Relaxed structures: SnGeSeTe

Hydrostatic pressure was applied to SnGeSeTe. The atoms and the lattice relaxed at each pressure.

SnGeSeTe (Pmmm), unstable to distortion according to a learned potential, relaxed in PBEsol (VASP):
{"group": "Pmmm", "cell": {"a": 5.943, "b": 5.949, "c": 5.949}, "sites": [["Ge", "1d", 0.5, 0, 0.5], ["Ge", "1f", 0.5, 0.5, 0], ["Se", "1b", 0.5, 0, 0], ["Se", "1e", 0, 0.5, 0], ["Sn", "1a", 0, 0, 0], ["Sn", "1g", 0, 0.5, 0.5], ["Te", "1c", 0, 0, 0.5], ["Te", "1h", 0.5, 0.5, 0.5]]}

SnGeSeTe (Pmmm), unstable to distortion according to a learned potential, relaxed in r2SCAN-L (VASP):
{"group": "Pmmm", "cell": {"a": 6.031, "b": 6.036, "c": 6.04}, "sites": [["Ge", "1d", 0.5, 0, 0.5], ["Ge", "1f", 0.5, 0.5, 0], ["Se", "1b", 0.5, 0, 0], ["Se", "1e", 0, 0.5, 0], ["Sn", "1a", 0, 0, 0], ["Sn", "1g", 0, 0.5, 0.5], ["Te", "1c", 0, 0, 0.5], ["Te", "1h", 0.5, 0.5, 0.5]]}

SnGeSeTe (Pmmm), at 1 GPa, relaxed in r2SCAN (VASP):
{"group": "Pmmm", "cell": {"a": 5.972, "b": 5.978, "c": 5.981}, "sites": [["Ge", "1d", 0.5, 0, 0.5], ["Ge", "1f", 0.5, 0.5, 0], ["Se", "1b", 0.5, 0, 0], ["Se", "1e", 0, 0.5, 0], ["Sn", "1a", 0, 0, 0], ["Sn", "1g", 0, 0.5, 0.5], ["Te", "1c", 0, 0, 0.5], ["Te", "1h", 0.5, 0.5, 0.5]]}

SnGeSeTe (Pmmm), at 1 GPa, relaxed in PBEsol (VASP):
{"group": "Pmmm", "cell": {"a": 5.91, "b": 5.915, "c": 5.916}, "sites": [["Ge", "1d", 0.5, 0, 0.5], ["Ge", "1f", 0.5, 0.5, 0], ["Se", "1b", 0.5, 0, 0], ["Se", "1c", 0, 0, 0.5], ["Sn", "1a", 0, 0, 0], ["Sn", "1g", 0, 0.5, 0.5], ["Te", "1e", 0, 0.5, 0], ["Te", "1h", 0.5, 0.5, 0.5]]}

SnGeSeTe (Pmmm), at 1 GPa, relaxed in r2SCAN-L (VASP):
{"group": "Pmmm", "cell": {"a": 5.992, "b": 5.998, "c": 6.001}, "sites": [["Ge", "1d", 0.5, 0, 0.5], ["Ge", "1f", 0.5, 0.5, 0], ["Se", "1b", 0.5, 0, 0], ["Se", "1e", 0, 0.5, 0], ["Sn", "1a", 0, 0, 0], ["Sn", "1g", 0, 0.5, 0.5], ["Te", "1c", 0, 0, 0.5], ["Te", "1h", 0.5, 0.5, 0.5]]}

SnGeSeTe (Pmmm), at 2 GPa, relaxed in r2SCAN (VASP):
{"group": "Pmmm", "cell": {"a": 5.94, "b": 5.945, "c": 5.946}, "sites": [["Ge", "1d", 0.5, 0, 0.5], ["Ge", "1f", 0.5, 0.5, 0], ["Se", "1b", 0.5, 0, 0], ["Se", "1e", 0, 0.5, 0], ["Sn", "1a", 0, 0, 0], ["Sn", "1g", 0, 0.5, 0.5], ["Te", "1c", 0, 0, 0.5], ["Te", "1h", 0.5, 0.5, 0.5]]}

SnGeSeTe (Pmmm), at 2 GPa, relaxed in PBEsol (VASP):
{"group": "Pmmm", "cell": {"a": 5.879, "b": 5.884, "c": 5.885}, "sites": [["Ge", "1d", 0.5, 0, 0.5], ["Ge", "1f", 0.5, 0.5, 0], ["Se", "1b", 0.5, 0, 0], ["Se", "1c", 0, 0, 0.5], ["Sn", "1a", 0, 0, 0], ["Sn", "1g", 0, 0.5, 0.5], ["Te", "1e", 0, 0.5, 0], ["Te", "1h", 0.5, 0.5, 0.5]]}

SnGeSeTe (Pmmm), at 2 GPa, relaxed in r2SCAN-L (VASP):
{"group": "Pmmm", "cell": {"a": 5.958, "b": 5.964, "c": 5.967}, "sites": [["Ge", "1d", 0.5, 0, 0.5], ["Ge", "1f", 0.5, 0.5, 0], ["Se", "1b", 0.5, 0, 0], ["Se", "1e", 0, 0.5, 0], ["Sn", "1a", 0, 0, 0], ["Sn", "1g", 0, 0.5, 0.5], ["Te", "1c", 0, 0, 0.5], ["Te", "1h", 0.5, 0.5, 0.5]]}

SnGeSeTe (Pmmm), at 4 GPa, relaxed in r2SCAN (VASP):
{"group": "Pmmm", "cell": {"a": 5.88, "b": 5.886, "c": 5.887}, "sites": [["Ge", "1d", 0.5, 0, 0.5], ["Ge", "1f", 0.5, 0.5, 0], ["Se", "1b", 0.5, 0, 0], ["Se", "1e", 0, 0.5, 0], ["Sn", "1a", 0, 0, 0], ["Sn", "1g", 0, 0.5, 0.5], ["Te", "1c", 0, 0, 0.5], ["Te", "1h", 0.5, 0.5, 0.5]]}

SnGeSeTe (Pmmm), at 4 GPa, relaxed in PBEsol (VASP):
{"group": "Pmmm", "cell": {"a": 5.824, "b": 5.827, "c": 5.83}, "sites": [["Ge", "1d", 0.5, 0, 0.5], ["Ge", "1f", 0.5, 0.5, 0], ["Se", "1b", 0.5, 0, 0], ["Se", "1c", 0, 0, 0.5], ["Sn", "1a", 0, 0, 0], ["Sn", "1g", 0, 0.5, 0.5], ["Te", "1e", 0, 0.5, 0], ["Te", "1h", 0.5, 0.5, 0.5]]}

SnGeSeTe (Pmmm), at 4 GPa, relaxed in r2SCAN-L (VASP):
{"group": "Pmmm", "cell": {"a": 5.899, "b": 5.905, "c": 5.906}, "sites": [["Ge", "1d", 0.5, 0, 0.5], ["Ge", "1f", 0.5, 0.5, 0], ["Se", "1b", 0.5, 0, 0], ["Se", "1e", 0, 0.5, 0], ["Sn", "1a", 0, 0, 0], ["Sn", "1g", 0, 0.5, 0.5], ["Te", "1c", 0, 0, 0.5], ["Te", "1h", 0.5, 0.5, 0.5]]}
